Crystal record: Hg3ZnSeSTe2 (P3m1)

Hg3ZnSeSTe2 was built from Cd3ZnS2Te2 (P3m1; itself made from CdS by substitution) by replacing Cd by Hg, then making a 1 + 1 superlattice of S and Se (0001) planes (on the ordered crystal's own axes).

We optimised the atoms and lattice with plane-wave r2SCAN in VASP, keeping the symmetry. We then ran the hybrid r2SCANh (VASP) on the result. For comparison we relaxed it with PBEsol (VASP).

Computing times, on virtual CPUs of a shared Intel Xeon server
Method | k-points | One run
r2SCAN (VASP) | 6×6×2 | 2.6 min on 2 CPUs
PBEsol (VASP) | 6×6×2 | 72 s on 1 CPU
TASK (VASP) | 6×6×2 | 5.7 min on 1 CPU
SCAN (VASP) | 6×6×2 | 7.4 min on 2 CPUs
r2SCANh (VASP) | 4×4×1 | 6.8 min on 2 CPUs
One run is the wall time to compute the 8-atom cell from scratch, at fixed geometry with those k-points, plus any analysis of its bands, orbitals and charges, which differs between methods.

Spin-orbit coupling is left out of the properties listed below, though the crystal holds Hg and Te. The formation energy's elemental references include the S8 molecule. Optical values are for the mean permittivity over polarisations, from direct transitions, broadened by 0.1 eV or more, and lack excitons, local fields and phonons. They have a k-mesh of their own (10×10×4), which can leave them a few per cent off. r2SCANh is a global hybrid on r2SCAN. A review of the runs doubts the band gap from r2SCANh, as the k-mesh, or the interpolation on it, may be too coarse.

data_Hg3ZnSeSTe2
_symmetry_space_group_name_H-M 'P3m1'
_symmetry_Int_Tables_number 156
_cell_length_a 4.379
_cell_length_b 4.379
_cell_length_c 14.412
_cell_angle_alpha 90
_cell_angle_beta 90
_cell_angle_gamma 120
loop_
_atom_site_label
_atom_site_fract_x
_atom_site_fract_y
_atom_site_fract_z
Se1 0 0 0.424
S1 0 0 0.9432
Zn1 0 0 0.2535
Hg1 0.3333 0.6667 0.9981
Hg2 0 0 0.767
Hg3 0.3333 0.6667 0.4892
Te1 0.3333 0.6667 0.1944
Te2 0.3333 0.6667 0.6846

At 0 K, PBEsol finds no imaginary vibration at the zone centre.

Band gap (eV): r2SCAN gives 0.00, r2SCANh gives 0.25, PBEsol gives 0.00
Formation energy (eV/atom): r2SCAN gives −0.284, PBEsol gives −0.213
Volume per atom (Å³): r2SCAN gives 29.92, PBEsol gives 29.18
Reflectance at 589 nm (%): r2SCAN gives 29.2, PBEsol gives 32.8
Refractive index at 589 nm: r2SCAN gives 3.22, PBEsol gives 3.48

It has no band gap in r2SCAN.